Relaxed structures: Ti2Sn

In Ti2Sn, one Ti atom in 24 (11-fold site) was replaced by Ta or W. All runs used one cell of 36 atoms, in which the atoms and the lattice relaxed.

Ti2Sn (P63/mmc), relaxed in SCAN+rVV10 (VASP):
{"group": "P6_3/mmc", "cell": {"a": 4.714, "c": 5.569}, "sites": [["Sn", "2c", "1/3", "2/3", 0.25], ["Ti", "2a", 0, 0, 0], ["Ti", "2d", "1/3", "2/3", 0.75]]}

Ta substituting for Ti (11-fold site) in Ti2Sn (P63/mmc), 1 in 24, relaxed in r2SCAN (VASP):
{"group": "P-62m", "cell": {"a": 8.212, "c": 11.241}, "sites": [["Sn", "2e", 0, 0, 0.2478], ["Sn", "3f", 0, 0.3336, 0], ["Sn", "3g", 0, 0.3389, 0.5], ["Sn", "4h", "1/3", "2/3", 0.2498], ["Ta", "1b", 0, 0, 0.5], ["Ti", "1a", 0, 0, 0], ["Ti", "2c", "1/3", "2/3", 0], ["Ti", "2d", "1/3", "2/3", 0.5], ["Ti", "6i", 0, 0.3331, 0.2504], ["Ti", "6i", 0, 0.6667, 0.1253], ["Ti", "6i", 0, 0.6691, 0.3756]]}

Ta substituting for Ti (11-fold site) in Ti2Sn (P63/mmc), 1 in 24, relaxed in PBEsol (VASP):
{"group": "P-62m", "cell": {"a": 8.139, "c": 11.131}, "sites": [["Sn", "2e", 0, 0, 0.2475], ["Sn", "3f", 0, 0.3336, 0], ["Sn", "3g", 0, 0.3392, 0.5], ["Sn", "4h", "1/3", "2/3", 0.2499], ["Ta", "1b", 0, 0, 0.5], ["Ti", "1a", 0, 0, 0], ["Ti", "2c", "1/3", "2/3", 0], ["Ti", "2d", "1/3", "2/3", 0.5], ["Ti", "6i", 0, 0.3332, 0.2503], ["Ti", "6i", 0, 0.6666, 0.1252], ["Ti", "6i", 0, 0.669, 0.3755]]}

W substituting for Ti (11-fold site) in Ti2Sn (P63/mmc), 1 in 24, relaxed in r2SCAN (VASP):
{"group": "P-62m", "cell": {"a": 8.199, "c": 11.227}, "sites": [["Sn", "2e", 0, 0, 0.2501], ["Sn", "3f", 0, 0.3338, 0], ["Sn", "3g", 0, 0.3374, 0.5], ["Sn", "4h", "1/3", "2/3", 0.2499], ["Ti", "1a", 0, 0, 0], ["Ti", "2c", "1/3", "2/3", 0], ["Ti", "2d", "1/3", "2/3", 0.5], ["Ti", "6i", 0, 0.3337, 0.2501], ["Ti", "6i", 0, 0.6674, 0.1262], ["Ti", "6i", 0, 0.6726, 0.3767], ["W", "1b", 0, 0, 0.5]]}

W substituting for Ti (11-fold site) in Ti2Sn (P63/mmc), 1 in 24, relaxed in PBEsol (VASP):
{"group": "P-62m", "cell": {"a": 8.126, "c": 11.118}, "sites": [["Sn", "2e", 0, 0, 0.2498], ["Sn", "3f", 0, 0.3338, 0], ["Sn", "3g", 0, 0.3378, 0.5], ["Sn", "4h", "1/3", "2/3", 0.25], ["Ti", "1a", 0, 0, 0], ["Ti", "2c", "1/3", "2/3", 0], ["Ti", "2d", "1/3", "2/3", 0.5], ["Ti", "6i", 0, 0.3339, 0.2499], ["Ti", "6i", 0, 0.6672, 0.1261], ["Ti", "6i", 0, 0.6724, 0.3766], ["W", "1b", 0, 0, 0.5]]}

W substituting for Ti (11-fold site) in Ti2Sn (P63/mmc), 1 in 24, relaxed in SCAN+rVV10 (VASP):
{"group": "P-62m", "cell": {"a": 8.16, "c": 11.14}, "sites": [["Sn", "2e", 0, 0, 0.2501], ["Sn", "3f", 0, 0.3336, 0], ["Sn", "3g", 0, 0.3362, 0.5], ["Sn", "4h", "1/3", "2/3", 0.2499], ["Ti", "1a", 0, 0, 0], ["Ti", "2c", "1/3", "2/3", 0], ["Ti", "2d", "1/3", "2/3", 0.5], ["Ti", "6i", 0, 0.3336, 0.2492], ["Ti", "6i", 0, 0.6668, 0.1256], ["Ti", "6i", 0, 0.6715, 0.3761], ["W", "1b", 0, 0, 0.5]]}
